Relaxed structures: Mg4Au5Al

One point defect at a time was put into Mg4Au5Al: Al vacancy; Au vacancy (site 1 of 3); B interstitial. The perfect cell has 40 atoms. Its lattice was held, and the atoms relaxed.

Mg4Au5Al (P4/mmm), relaxed in PBEsol:
{"group": "P4/mmm", "cell": {"a": 3.24, "c": 16.203}, "sites": [["Al", "1b", 0, 0, 0.5], ["Au", "1c", 0.5, 0.5, 0], ["Au", "2h", 0.5, 0.5, 0.2018], ["Au", "2h", 0.5, 0.5, 0.4084], ["Mg", "2g", 0, 0, 0.101], ["Mg", "2g", 0, 0, 0.3025]]}

A neutral Al vacancy in Mg4Au5Al (P4/mmm), 40-atom cell, relaxed in r2SCAN:
{"group": "I4/mmm", "cell": {"a": 6.5, "c": 32.551}, "sites": [["Al", "2b", 0, 0, 0.5], ["Al", "4c", 0, 0.5, 0], ["Au", "8f", 0.25, 0.25, 0.25], ["Au", "16m", 0.2402, 0.2402, 0.0446], ["Au", "16m", 0.2457, 0.2457, 0.3522], ["Mg", "4e", 0, 0, 0.0985], ["Mg", "4e", 0, 0, 0.1982], ["Mg", "4e", 0, 0, 0.3004], ["Mg", "4e", 0, 0, 0.4053], ["Mg", "8g", 0, 0.5, 0.0971], ["Mg", "8g", 0, 0.5, 0.1989]]}

A neutral Al vacancy in Mg4Au5Al (P4/mmm), 40-atom cell, relaxed in PBEsol:
{"group": "I4/mmm", "cell": {"a": 6.479, "c": 32.406}, "sites": [["Al", "2b", 0, 0, 0.5], ["Al", "4c", 0, 0.5, 0], ["Au", "8f", 0.25, 0.25, 0.25], ["Au", "16m", 0.2392, 0.2392, 0.0445], ["Au", "16m", 0.2455, 0.2455, 0.3522], ["Mg", "4e", 0, 0, 0.0986], ["Mg", "4e", 0, 0, 0.1982], ["Mg", "4e", 0, 0, 0.3004], ["Mg", "4e", 0, 0, 0.4056], ["Mg", "8g", 0, 0.5, 0.0971], ["Mg", "8g", 0, 0.5, 0.1989]]}

A neutral Au vacancy (site 1 of 3) in Mg4Au5Al (P4/mmm), 40-atom cell, relaxed in r2SCAN:
{"group": "I4/mmm", "cell": {"a": 6.5, "c": 32.551}, "sites": [["Al", "8f", 0.25, 0.25, 0.25], ["Au", "2a", 0, 0, 0], ["Au", "4c", 0, 0.5, 0], ["Au", "4e", 0, 0, 0.0985], ["Au", "4e", 0, 0, 0.206], ["Au", "4e", 0, 0, 0.2981], ["Au", "4e", 0, 0, 0.3989], ["Au", "8g", 0, 0.5, 0.1002], ["Au", "8g", 0, 0.5, 0.2039], ["Mg", "16m", 0.2455, 0.2455, 0.4506], ["Mg", "16m", 0.2472, 0.2472, 0.1507]]}

A neutral Au vacancy (site 1 of 3) in Mg4Au5Al (P4/mmm), 40-atom cell, relaxed in PBEsol:
{"group": "I4/mmm", "cell": {"a": 6.479, "c": 32.406}, "sites": [["Al", "8f", 0.25, 0.25, 0.25], ["Au", "2a", 0, 0, 0], ["Au", "4c", 0, 0.5, 0], ["Au", "4e", 0, 0, 0.0981], ["Au", "4e", 0, 0, 0.206], ["Au", "4e", 0, 0, 0.298], ["Au", "4e", 0, 0, 0.3982], ["Au", "8g", 0, 0.5, 0.1], ["Au", "8g", 0, 0.5, 0.204], ["Mg", "16m", 0.2447, 0.2447, 0.4507], ["Mg", "16m", 0.2466, 0.2466, 0.1506]]}

A neutral B interstitial in Mg4Au5Al (P4/mmm), 40-atom cell, relaxed in r2SCAN:
41
Lattice="0 6.5 0 -6.5 0 0 3.25 3.25 16.2755" pbc="T T T"
Au -1.606 1.665 0.002
Mg -3.25 3.291 1.615
Mg 0.011 3.307 1.633
Mg -3.25 6.538 1.615
Mg 0.011 6.523 1.633
Au -4.876 1.665 3.247
Au -1.601 1.665 3.224
Au -4.827 4.915 3.284
Au -1.647 4.915 3.262
Mg -3.214 3.223 4.893
Mg 0.005 3.314 4.874
Mg 0.005 6.515 4.874
Mg -3.214 6.606 4.893
Au -4.914 1.665 6.546
Au -4.753 4.915 6.539
Au -1.476 1.665 6.645
Au -1.721 4.915 6.579
Al -3.252 3.215 8.013
Al 0.033 3.556 8.027
Al 0.033 6.273 8.027
Al -3.252 6.614 8.013
B -0.058 8.165 8.949
Au -1.792 4.915 9.611
Au 1.777 4.915 9.612
Au 1.879 8.165 9.819
Au -1.961 8.165 9.855
Mg -0.021 3.29 11.186
Mg -0.021 6.539 11.186
Mg -3.274 3.368 11.508
Mg -3.274 6.462 11.508
Au -1.526 4.915 12.991
Au 1.496 4.915 12.992
Au -1.576 8.165 12.984
Au 1.542 8.165 12.978
Mg -3.26 3.3 14.599
Mg -3.26 6.53 14.599
Mg -0.006 3.278 14.66
Mg -0.006 6.551 14.66
Au -1.646 4.915 16.272
Au -1.651 8.165 16.254
Au 1.649 8.165 16.262

A neutral B interstitial in Mg4Au5Al (P4/mmm), 40-atom cell, relaxed in PBEsol:
41
Lattice="0 6.4791 0 -6.4791 0 0 3.2396 3.2396 16.2028" pbc="T T T"
Au -4.886 1.659 -0.001
Au -1.595 1.659 0.004
Mg -3.24 3.283 1.605
Mg 0.008 3.304 1.63
Mg -3.24 6.514 1.605
Mg 0.008 6.494 1.63
Au -4.863 1.659 3.221
Au -1.598 1.659 3.203
Au -4.805 4.899 3.279
Au -1.654 4.899 3.263
Mg 0.004 3.294 4.85
Mg 0.004 6.504 4.85
Mg -3.212 3.196 4.877
Mg -3.212 6.602 4.877
Au -4.739 4.899 6.497
Au -1.716 4.899 6.524
Au -4.921 1.659 6.564
Au -1.475 1.659 6.635
Al -3.237 3.223 7.987
Al 0.027 3.558 7.989
Al 0.027 6.24 7.989
Al -3.237 6.575 7.987
B -0.049 8.138 8.878
Au -1.78 4.899 9.575
Au 1.771 4.899 9.576
Au -1.942 8.138 9.797
Au 1.876 8.138 9.761
Mg -0.016 3.276 11.137
Mg -0.016 6.522 11.137
Mg -3.26 3.352 11.455
Mg -3.26 6.446 11.455
Au -1.517 4.899 12.93
Au 1.492 4.899 12.932
Au -1.564 8.138 12.922
Au 1.536 8.138 12.919
Mg -3.247 3.289 14.53
Mg -3.247 6.509 14.53
Mg -0.006 3.27 14.597
Mg -0.006 6.528 14.597
Au -1.647 8.138 16.179
Au 1.645 8.138 16.185
